Relaxed structures: BaCa2Y

In BaCa2Y, every Ca atom was replaced by Na, Sc or Sr. Each began in the structure of BaCa2Y, and the atoms and the lattice relaxed within its symmetry.

BaCa2Y (P4/mmm), relaxed in PBEsol:
{"group": "P4/mmm", "cell": {"a": 4.159, "c": 9.49}, "sites": [["Ba", "1a", 0, 0, 0], ["Ca", "2h", 0.5, 0.5, 0.2866], ["Y", "1b", 0, 0, 0.5]]}

BaCa2Y (P4/mmm), relaxed in HSE03:
{"group": "P4/mmm", "cell": {"a": 4.307, "c": 9.686}, "sites": [["Ba", "1a", 0, 0, 0], ["Ca", "2h", 0.5, 0.5, 0.2897], ["Y", "1b", 0, 0, 0.5]]}

BaCa2Y (P4/mmm), relaxed in HSE06:
{"group": "P4/mmm", "cell": {"a": 4.314, "c": 9.686}, "sites": [["Ba", "1a", 0, 0, 0], ["Ca", "2h", 0.5, 0.5, 0.2901], ["Y", "1b", 0, 0, 0.5]]}

BaNa2Y (P4/mmm), relaxed in PBEsol:
{"group": "P4/mmm", "cell": {"a": 3.607, "c": 11.721}, "sites": [["Ba", "1a", 0, 0, 0], ["Na", "2h", 0.5, 0.5, 0.2699], ["Y", "1b", 0, 0, 0.5]]}

BaNa2Y (P4/mmm), relaxed in HSE03 (doubtful: it relaxed to a cell whose proportions differ from the given one's by over 8%):
{"group": "P4/mmm", "cell": {"a": 3.887, "c": 10.961}, "sites": [["Ba", "1a", 0, 0, 0], ["Na", "2h", 0.5, 0.5, 0.2744], ["Y", "1b", 0, 0, 0.5]]}

BaNa2Y (P4/mmm), relaxed in HSE06 (doubtful: it relaxed to a cell whose proportions differ from the given one's by over 8%):
{"group": "P4/mmm", "cell": {"a": 3.883, "c": 11.009}, "sites": [["Ba", "1a", 0, 0, 0], ["Na", "2h", 0.5, 0.5, 0.2743], ["Y", "1b", 0, 0, 0.5]]}

BaSc2Y (P4/mmm), unstable to distortion according to a learned potential, relaxed in PBEsol:
{"group": "P4/mmm", "cell": {"a": 3.942, "c": 8.149}, "sites": [["Ba", "1a", 0, 0, 0], ["Sc", "2h", 0.5, 0.5, 0.2929], ["Y", "1b", 0, 0, 0.5]]}

BaSc2Y (P4/mmm), unstable to distortion according to a learned potential, relaxed in HSE03:
{"group": "P4/mmm", "cell": {"a": 4.065, "c": 8.401}, "sites": [["Ba", "1a", 0, 0, 0], ["Sc", "2h", 0.5, 0.5, 0.2988], ["Y", "1b", 0, 0, 0.5]]}

BaSc2Y (P4/mmm), unstable to distortion according to a learned potential, relaxed in HSE06:
{"group": "P4/mmm", "cell": {"a": 4.067, "c": 8.458}, "sites": [["Ba", "1a", 0, 0, 0], ["Sc", "2h", 0.5, 0.5, 0.3017], ["Y", "1b", 0, 0, 0.5]]}

BaSr2Y (P4/mmm), relaxed in PBEsol:
{"group": "P4/mmm", "cell": {"a": 4.268, "c": 10.154}, "sites": [["Ba", "1a", 0, 0, 0], ["Sr", "2h", 0.5, 0.5, 0.2873], ["Y", "1b", 0, 0, 0.5]]}

BaSr2Y (P4/mmm), relaxed in HSE03:
{"group": "P4/mmm", "cell": {"a": 4.391, "c": 10.494}, "sites": [["Ba", "1a", 0, 0, 0], ["Sr", "2h", 0.5, 0.5, 0.2901], ["Y", "1b", 0, 0, 0.5]]}

BaSr2Y (P4/mmm), relaxed in HSE06:
{"group": "P4/mmm", "cell": {"a": 4.397, "c": 10.485}, "sites": [["Ba", "1a", 0, 0, 0], ["Sr", "2h", 0.5, 0.5, 0.2906], ["Y", "1b", 0, 0, 0.5]]}

BaNa2Y (P4/mmm), held on the lattice of BaCa2Y, relaxed in r2SCAN:
{"group": "P4/mmm", "cell": {"a": 4.238, "c": 9.838}, "sites": [["Ba", "1a", 0, 0, 0], ["Na", "2h", 0.5, 0.5, 0.2844], ["Y", "1b", 0, 0, 0.5]]}

BaNa2Y (P4/mmm), held on the lattice of BaCa2Y, relaxed in PBEsol:
{"group": "P4/mmm", "cell": {"a": 4.159, "c": 9.49}, "sites": [["Ba", "1a", 0, 0, 0], ["Na", "2h", 0.5, 0.5, 0.2814], ["Y", "1b", 0, 0, 0.5]]}

BaNa2Y (P4/mmm), held on the lattice of BaCa2Y, relaxed in HSE03:
{"group": "P4/mmm", "cell": {"a": 4.308, "c": 9.686}, "sites": [["Ba", "1a", 0, 0, 0], ["Na", "2h", 0.5, 0.5, 0.2848], ["Y", "1b", 0, 0, 0.5]]}

BaNa2Y (P4/mmm), held on the lattice of BaCa2Y, relaxed in HSE06:
{"group": "P4/mmm", "cell": {"a": 4.314, "c": 9.686}, "sites": [["Ba", "1a", 0, 0, 0], ["Na", "2h", 0.5, 0.5, 0.2851], ["Y", "1b", 0, 0, 0.5]]}
